Relaxed structures: Nb3Mo

In Nb3Mo, every Nb atom was replaced by Ti, Ag or W. Each began in the structure of Nb3Mo, and the atoms and the lattice relaxed within its symmetry.

Ag3Mo (Fm-3m), spin-polarized, not the ground state, unstable to distortion according to a learned potential, relaxed in PBEsol (GPAW):
{"group": "Fm-3m", "cell": {"a": 6.396}, "sites": [["Ag", "4b", 0, 0, 0.5], ["Ag", "8c", 0.25, 0.25, 0.25], ["Mo", "4a", 0, 0, 0]]}

MoW3 (Fm-3m), relaxed in PBE (VASP):
{"group": "Fm-3m", "cell": {"a": 6.358}, "sites": [["Mo", "4a", 0, 0, 0], ["W", "4b", 0, 0, 0.5], ["W", "8c", 0.25, 0.25, 0.25]]}

MoW3 (Fm-3m), held on the lattice of Nb3Mo, relaxed in PBE (VASP):
{"group": "Fm-3m", "cell": {"a": 6.526}, "sites": [["Mo", "4a", 0, 0, 0], ["W", "4b", 0, 0, 0.5], ["W", "8c", 0.25, 0.25, 0.25]]}

MoW3 (Fm-3m), held on the lattice of Nb3Mo, relaxed in PBEsol (GPAW):
{"group": "Fm-3m", "cell": {"a": 6.453}, "sites": [["Mo", "4a", 0, 0, 0], ["W", "4b", 0, 0, 0.5], ["W", "8c", 0.25, 0.25, 0.25]]}

MoW3 (Fm-3m), held on the lattice of Nb3Mo, relaxed in r2SCAN (VASP):
{"group": "Fm-3m", "cell": {"a": 6.511}, "sites": [["Mo", "4a", 0, 0, 0], ["W", "4b", 0, 0, 0.5], ["W", "8c", 0.25, 0.25, 0.25]]}
